Relaxed structures: ZrSi3O8

In ZrSi3O8 at 1.5 GPa, every Zr atom was replaced by Ti or Sn. Each began in the structure of ZrSi3O8, and the atoms and the lattice relaxed at 1.5 GPa within its symmetry.

TiSi3O8 (R3m), at 1.5 GPa, relaxed in PBE (VASP):
{"group": "R3m", "cell": {"a": 5.38, "c": 26.984}, "sites": [["O", "3a", 0, 0, 0.3099], ["O", "3a", 0, 0, 0.8195], ["O", "9b", 0, 0.5, 0.565], ["O", "9b", 0.013, 0.5065, 0.0582], ["Si", "3a", 0, 0, 0.25], ["Si", "3a", 0, 0, 0.3693], ["Si", "3a", 0, 0, 0.8796], ["Ti", "3a", 0, 0, 0.7521]]}

SnSi3O8 (R3m), at 1.5 GPa, relaxed in PBE (VASP):
{"group": "R3m", "cell": {"a": 5.437, "c": 27.52}, "sites": [["O", "3a", 0, 0, 0.3092], ["O", "3a", 0, 0, 0.8234], ["O", "9b", 0.0173, 0.5086, 0.0547], ["O", "9b", 0.167, 0.334, 0.8994], ["Si", "3a", 0, 0, 0.2509], ["Si", "3a", 0, 0, 0.3679], ["Si", "3a", 0, 0, 0.8823], ["Sn", "3a", 0, 0, 0.7542]]}
